Relaxed structures: In2SbAs

Superlattices of In2SbAs and In2AsP were built with (100) interfaces. Each has n planes of Sb and then n of P, and n was varied. Indices refer to the conventional cell of the ordered crystal (Cm). On the hexagonal axes of the simpler crystal in which As and Sb aren't told apart, (100) is of the type {0001}. Each stands free: its atoms and lattice relaxed, so the two kinds of layer share one in-plane lattice. The two pure crystals are given unstrained, in the same structure.

In2SbAs (Cm), relaxed in r2SCAN (VASP):
{"group": "Cm", "cell": {"a": 16.599, "b": 4.473, "c": 7.737, "beta": 117.64}, "sites": [["As", "2a", 0.1847, 0.5, 0.0183], ["As", "2a", 0.4278, 0, 0.093], ["In", "2a", 0.0016, 0.5, 0.8496], ["In", "2a", 0.2437, 0.5, 0.4001], ["In", "2a", 0.2446, 0, 0.9188], ["In", "2a", 0.4861, 0.5, 0.3067], ["Sb", "2a", 0.1772, 0, 0.5086], ["Sb", "2a", 0.4344, 0.5, 0.6048]]}

In2SbAs (Cm), relaxed in PBEsol (VASP):
{"group": "Cm", "cell": {"a": 16.511, "b": 4.454, "c": 7.701, "beta": 117.64}, "sites": [["As", "2a", 0.0723, 0.5, 0.9072], ["As", "2a", 0.3151, 0, 0.9816], ["In", "2a", 0.0143, 0, 0.6936], ["In", "2a", 0.2557, 0.5, 0.0818], ["In", "2a", 0.2562, 0, 0.5993], ["In", "2a", 0.4981, 0, 0.1501], ["Sb", "2a", 0.0653, 0, 0.3946], ["Sb", "2a", 0.323, 0.5, 0.4918]]}

In2SbAs (Cm), relaxed in LAK (VASP):
{"group": "Cm", "cell": {"a": 16.92, "b": 4.557, "c": 7.902, "beta": 117.65}, "sites": [["As", "2a", 0.1838, 0.5, 0.0174], ["As", "2a", 0.428, 0, 0.0945], ["In", "2a", 0.0004, 0.5, 0.8489], ["In", "2a", 0.2436, 0.5, 0.3977], ["In", "2a", 0.2441, 0, 0.9192], ["In", "2a", 0.4872, 0.5, 0.3087], ["Sb", "2a", 0.1784, 0, 0.5093], ["Sb", "2a", 0.4344, 0.5, 0.6043]]}

In4SbAs2P (Cm), 1 + 1 superlattice, relaxed in r2SCAN (VASP):
{"group": "Cm", "cell": {"a": 16.179, "b": 4.354, "c": 7.539, "beta": 117.63}, "sites": [["As", "2a", 0.0725, 0.5, 0.2397], ["As", "2a", 0.3206, 0, 0.6565], ["In", "2a", 0.0084, 0.5, 0.8395], ["In", "2a", 0.0141, 0, 0.3509], ["In", "2a", 0.2442, 0, 0.8987], ["In", "2a", 0.257, 0.5, 0.4348], ["P", "2a", 0.0644, 0, 0.7313], ["Sb", "2a", 0.3188, 0.5, 0.1486]]}

In4SbAs2P (Cm), 1 + 1 superlattice, relaxed in PBEsol (VASP):
{"group": "Cm", "cell": {"a": 16.102, "b": 4.337, "c": 7.505, "beta": 117.63}, "sites": [["As", "2a", 0.0726, 0.5, 0.2399], ["As", "2a", 0.3207, 0, 0.6568], ["In", "2a", 0.0086, 0.5, 0.8398], ["In", "2a", 0.0142, 0, 0.3512], ["In", "2a", 0.2437, 0, 0.8983], ["In", "2a", 0.2574, 0.5, 0.435], ["P", "2a", 0.064, 0, 0.7311], ["Sb", "2a", 0.3188, 0.5, 0.148]]}

In4SbAs2P (Cm), 1 + 1 superlattice, relaxed in LAK (VASP):
{"group": "Cm", "cell": {"a": 16.447, "b": 4.429, "c": 7.671, "beta": 117.59}, "sites": [["As", "2a", 0.0735, 0.5, 0.2406], ["As", "2a", 0.3199, 0, 0.6572], ["In", "2a", 0.008, 0.5, 0.8399], ["In", "2a", 0.0148, 0, 0.3507], ["In", "2a", 0.2427, 0, 0.8991], ["In", "2a", 0.2584, 0.5, 0.4348], ["P", "2a", 0.0636, 0, 0.7302], ["Sb", "2a", 0.3191, 0.5, 0.1475]]}

In4SbAs2P (Pm), 2 + 2 superlattice, relaxed in r2SCAN (VASP):
{"group": "Pm", "cell": {"a": 7.548, "b": 4.351, "c": 14.32, "beta": 90.02}, "sites": [["As", "1a", 0.3382, 0, 0.314], ["As", "1a", 0.674, 0, 0.563], ["As", "1b", 0.1617, 0.5, 0.0752], ["As", "1b", 0.8246, 0.5, 0.8225], ["In", "1a", 0.3406, 0, 0.0227], ["In", "1a", 0.3496, 0, 0.4986], ["In", "1a", 0.6742, 0, 0.252], ["In", "1a", 0.6775, 0, 0.7499], ["In", "1b", 0.15, 0.5, 0.7617], ["In", "1b", 0.1589, 0.5, 0.2603], ["In", "1b", 0.8227, 0.5, 0.4924], ["In", "1b", 0.8265, 0.5, 0.0103], ["P", "1a", 0.6717, 0, 0.0717], ["P", "1b", 0.8287, 0.5, 0.3127], ["Sb", "1a", 0.3378, 0, 0.8267], ["Sb", "1b", 0.1635, 0.5, 0.5664]]}

In4SbAs2P (Pm), 2 + 2 superlattice, relaxed in PBEsol (VASP):
{"group": "Pm", "cell": {"a": 7.515, "b": 4.334, "c": 14.252, "beta": 90.02}, "sites": [["As", "1a", 0.3381, 0, 0.314], ["As", "1a", 0.675, 0, 0.5628], ["As", "1b", 0.1617, 0.5, 0.075], ["As", "1b", 0.8234, 0.5, 0.8226], ["In", "1a", 0.3411, 0, 0.0229], ["In", "1a", 0.3498, 0, 0.4989], ["In", "1a", 0.6743, 0, 0.252], ["In", "1a", 0.6774, 0, 0.7495], ["In", "1b", 0.1494, 0.5, 0.7621], ["In", "1b", 0.1586, 0.5, 0.2605], ["In", "1b", 0.8233, 0.5, 0.4919], ["In", "1b", 0.8261, 0.5, 0.0105], ["P", "1a", 0.672, 0, 0.0716], ["P", "1b", 0.8284, 0.5, 0.3123], ["Sb", "1a", 0.338, 0, 0.8267], ["Sb", "1b", 0.1635, 0.5, 0.5667]]}

In2AsP (Cm), relaxed in r2SCAN (VASP):
{"group": "Cm", "cell": {"a": 15.733, "b": 4.24, "c": 7.34, "beta": 117.76}, "sites": [["As", "2a", 0.0674, 0.5, 0.8994], ["As", "2a", 0.3206, 0, 0.9874], ["In", "2a", 0.0026, 0, 0.6629], ["In", "2a", 0.0097, 0.5, 0.1827], ["In", "2a", 0.2557, 0, 0.5848], ["In", "2a", 0.2565, 0.5, 0.0944], ["P", "2a", 0.0703, 0, 0.4046], ["P", "2a", 0.3172, 0.5, 0.4838]]}

In2AsP (Cm), relaxed in LAK (VASP):
{"group": "Cm", "cell": {"a": 15.974, "b": 4.302, "c": 7.451, "beta": 117.74}, "sites": [["As", "2a", 0.0679, 0.5, 0.9013], ["As", "2a", 0.321, 0, 0.986], ["In", "2a", 0.0022, 0, 0.6644], ["In", "2a", 0.0101, 0.5, 0.1847], ["In", "2a", 0.2548, 0, 0.5822], ["In", "2a", 0.2573, 0.5, 0.0931], ["P", "2a", 0.0699, 0, 0.4062], ["P", "2a", 0.3168, 0.5, 0.4821]]}
